Relaxed structures: TlI

Films of TlI with (110) faces were cut to different thicknesses. Each has the bulk's composition, and bare surfaces. The in-plane lattice was held at the bulk's, and all atoms relaxed.

The (110) surface of TlI (Fm-3m), 7.6 Å film, relaxed in PBE (VASP):
6
Lattice="7.1261 0 0 0 5.0389 0 0 0 18.0362" pbc="T T F"
I 0 2.519 6.561
Tl 3.563 2.519 6.651
Tl 0 0 9.018
I 3.563 0 9.018
Tl 3.563 2.519 11.385
I 0 2.519 11.475

The (110) surface of TlI (Fm-3m), 10.1 Å film, relaxed in PBE (VASP):
8
Lattice="7.1261 0 0 0 5.0389 0 0 0 20.5542" pbc="T T F"
I 0 2.519 6.61
Tl 3.563 2.519 6.601
I 3.563 0 8.815
Tl 0 0 8.861
I 0 2.519 11.739
Tl 3.563 2.519 11.694
I 3.563 0 13.944
Tl 0 0 13.953

The (110) surface of TlI (Fm-3m), 12.6 Å film, relaxed in PBE (VASP):
10
Lattice="7.1261 0 0 0 5.0389 0 0 0 23.0723" pbc="T T F"
I 0 2.519 6.57
Tl 3.563 2.519 6.663
Tl 0 0 8.914
I 3.563 0 8.951
I 0 2.519 11.536
Tl 3.563 2.519 11.536
I 3.563 0 14.121
Tl 0 0 14.158
Tl 3.563 2.519 16.409
I 0 2.519 16.502

The (110) surface of TlI (Fm-3m), 15.1 Å film, relaxed in PBE (VASP):
12
Lattice="7.1261 0 0 0 5.0389 0 0 0 25.5904" pbc="T T F"
I 0 2.519 6.586
Tl 3.563 2.519 6.607
I 3.563 0 8.847
Tl 0 0 8.873
I 0 2.519 11.638
Tl 3.563 2.519 11.596
Tl 0 0 13.994
I 3.563 0 13.952
I 0 2.519 16.743
Tl 3.563 2.519 16.718
Tl 0 0 18.983
I 3.563 0 19.004
